Computed properties of FeRhS4 (P21/c)

The starting structure is a calculated one, made by putting other elements into a structure from the Materials Project or the Crystallography Open Database and relaxing it with the learned potential PET-OMat.

Method
We optimised the atoms and lattice with plane-wave r2SCAN in our DFT code, keeping the symmetry. For comparison we relaxed it with PBEsol (our DFT code) and the machine-learned potential SevenNet-0.

Computing times, on virtual CPUs of a shared AMD EPYC server
Method | k-points | One run
r2SCAN (our DFT code) | 6×6×6 | 1.9 min on 1 CPU
r2SCAN (VASP) | 6×6×6 | not given
PBEsol (our DFT code) | 6×6×6 | 74 s on 1 CPU
v2-sregTM (VASP) | 6×6×6 | not given
r2SCAN+rVV10 (our DFT code) | 6×6×6 | 66 s on 1 CPU
HSE06 (VASP) | 4×4×4 | not given
SevenNet-0 | n/a | under 1 s on 1 CPU
One run is the wall time to compute the 12-atom cell from scratch, at fixed geometry with those k-points, plus any analysis of its bands, orbitals and charges, which differs between methods.

The properties listed below are for a state with no moment on Fe. The formation energy's elemental references include the S8 molecule. The density of states is a broadened average over interpolated bands, and can be 20% or more from the value at the Fermi level itself.

Structure
data_FeRhS4
_symmetry_space_group_name_H-M 'P21/c'
_symmetry_Int_Tables_number 14
_cell_length_a 5.549
_cell_length_b 5.549
_cell_length_c 5.547
_cell_angle_alpha 90
_cell_angle_beta 90.22
_cell_angle_gamma 90
loop_
_atom_site_label
_atom_site_fract_x
_atom_site_fract_y
_atom_site_fract_z
S1 0.1065 0.3757 0.1244
S2 0.3713 0.8895 0.1102
Fe1 0 0 0
Rh1 0.5 0 0.5

Properties
Property | r2SCAN | PBEsol | SevenNet-0
Formation energy (eV/atom) | −0.501 | −0.633 | −0.432
Volume per atom (Å³) | 14.23 | 13.73 | 14.56
Bulk modulus (GPa) | n/a | 170 | 126
Density of states within 0.4 eV of E_F (states/eV per atom) | 0.63 | 0.62 | n/a
Shear modulus (GPa) | n/a | 109 | 43
Debye temperature from elasticity (K) | n/a | 599 | 387
Highest phonon at Γ (cm⁻¹) | n/a | 410 | 345

It has no band gap in r2SCAN, and the states at the Fermi level are mainly S p, Fe d and Rh d.

Stability
At 0 K, PBEsol finds no imaginary vibration at the zone centre.